Relaxed structures: Sr3Mg4La

In Sr3Mg4La, one Sr atom in 12 (8-fold site) was replaced by Na or Ca. All runs used one cell of 32 atoms, in which the atoms and the lattice relaxed.

Na substituting for Sr (8-fold site) in Sr3Mg4La (P4/mmm), 1 in 12, relaxed in r2SCAN (VASP):
{"group": "I4/mmm", "cell": {"a": 8.161, "c": 33.529}, "sites": [["La", "4d", 0, 0.5, 0.25], ["La", "4e", 0, 0, 0.2478], ["Mg", "16m", 0.2281, 0.2281, 0.0617], ["Mg", "16m", 0.2394, 0.2394, 0.3062], ["Na", "2a", 0, 0, 0], ["Sr", "2b", 0, 0, 0.5], ["Sr", "4c", 0, 0.5, 0], ["Sr", "4e", 0, 0, 0.1333], ["Sr", "4e", 0, 0, 0.3779], ["Sr", "8g", 0, 0.5, 0.128]]}

Na substituting for Sr (8-fold site) in Sr3Mg4La (P4/mmm), 1 in 12, relaxed in PBEsol (VASP):
{"group": "I4/mmm", "cell": {"a": 8.065, "c": 32.779}, "sites": [["La", "4d", 0, 0.5, 0.25], ["La", "4e", 0, 0, 0.2485], ["Mg", "16m", 0.2341, 0.2341, 0.0622], ["Mg", "16m", 0.2437, 0.2437, 0.3061], ["Na", "2a", 0, 0, 0], ["Sr", "2b", 0, 0, 0.5], ["Sr", "4c", 0, 0.5, 0], ["Sr", "4e", 0, 0, 0.1321], ["Sr", "4e", 0, 0, 0.3764], ["Sr", "8g", 0, 0.5, 0.1281]]}

Ca substituting for Sr (8-fold site) in Sr3Mg4La (P4/mmm), 1 in 12, relaxed in r2SCAN (VASP):
{"group": "I4/mmm", "cell": {"a": 8.232, "c": 33.051}, "sites": [["Ca", "2a", 0, 0, 0], ["La", "4d", 0, 0.5, 0.25], ["La", "4e", 0, 0, 0.2495], ["Mg", "16m", 0.2411, 0.2411, 0.0621], ["Mg", "16m", 0.2471, 0.2471, 0.306], ["Sr", "2b", 0, 0, 0.5], ["Sr", "4c", 0, 0.5, 0], ["Sr", "4e", 0, 0, 0.1293], ["Sr", "4e", 0, 0, 0.3744], ["Sr", "8g", 0, 0.5, 0.128]]}

Ca substituting for Sr (8-fold site) in Sr3Mg4La (P4/mmm), 1 in 12, relaxed in PBEsol (VASP):
{"group": "I4/mmm", "cell": {"a": 8.111, "c": 32.475}, "sites": [["Ca", "2a", 0, 0, 0], ["La", "4d", 0, 0.5, 0.25], ["La", "4e", 0, 0, 0.2494], ["Mg", "16m", 0.2425, 0.2425, 0.0625], ["Mg", "16m", 0.2475, 0.2475, 0.3061], ["Sr", "2b", 0, 0, 0.5], ["Sr", "4c", 0, 0.5, 0], ["Sr", "4e", 0, 0, 0.1292], ["Sr", "4e", 0, 0, 0.3739], ["Sr", "8g", 0, 0.5, 0.1281]]}
